Trigonal Ti2MoWSe2S2 from first principles

Ti2MoWSe2S2 was modelled from TiMoSeS (P3m1; itself made from VSe by substitution) by making a 1 + 1 superlattice of Mo and W (0001) planes.

Method
PBEsol: plane-wave DFT (Quantum ESPRESSO), gave the structure
PET-OMAD-S: machine-learned potential, relaxed for itself
r2SCAN: meta-GGA DFT (VASP), relaxed for itself
PBE: plane-wave DFT (VASP), relaxed for itself

Computing times, on virtual CPUs of a shared server
Method | k-points | One run
PBEsol (Quantum ESPRESSO) | 12×12×3 | 3.4 min on 8 CPUs
PBE (VASP) | 12×12×3 | not given
r2SCAN (VASP) | 12×12×3 | not given
PET-OMAD-S | n/a | under 1 s on 1 CPU
One run is the wall time to compute the 8-atom cell from scratch, at fixed geometry with those k-points, plus any analysis of its bands, orbitals and charges, which differs between methods.

A machine-learned potential finds that this structure, once disturbed, distorts and gains at least 26 meV per atom. The density of states is a broadened average over interpolated bands, and can be 20% or more from the value at the Fermi level itself. The formation energy's elemental references include the S8 molecule.

Structure
Trigonal, P3m1 (No. 156), with a = 3.247 Å, c = 13.248 Å
S 1c (2/3, 1/3, 0.3732), 1c (2/3, 1/3, 0.8738)
Ti 1a (0, 0, 0.2576), 1a (0, 0, 0.7596)
Se 1b (1/3, 2/3, 0.1271), 1b (1/3, 2/3, 0.6275)
W 1a (0, 0, 0.4904)
Mo 1a (0, 0, 0.9909)

Properties
Property | PBEsol | PET-OMAD-S | r2SCAN | PBE
Formation energy (eV/atom) | −0.736 | −0.761 | −0.665 | −0.586
Volume per atom (Å³) | 15.12 | 15.01 | 15.63 | 15.73
Bulk modulus (GPa) | n/a | 166 | n/a | n/a
Density of states within 0.4 eV of E_F (states/eV per atom) | 0.69 | n/a | 0.69 | 0.74

It has no band gap in PBEsol, and the states at the Fermi level are mainly Ti d, Mo d and W d. The tight-binding model GFN1-xTB has no result, as it relaxes the crystal to another structure.

Stability
At 0 K, PET-OMAD-S finds it unstable, with imaginary vibration in a supercell of 32 atoms (down to 76i cm⁻¹).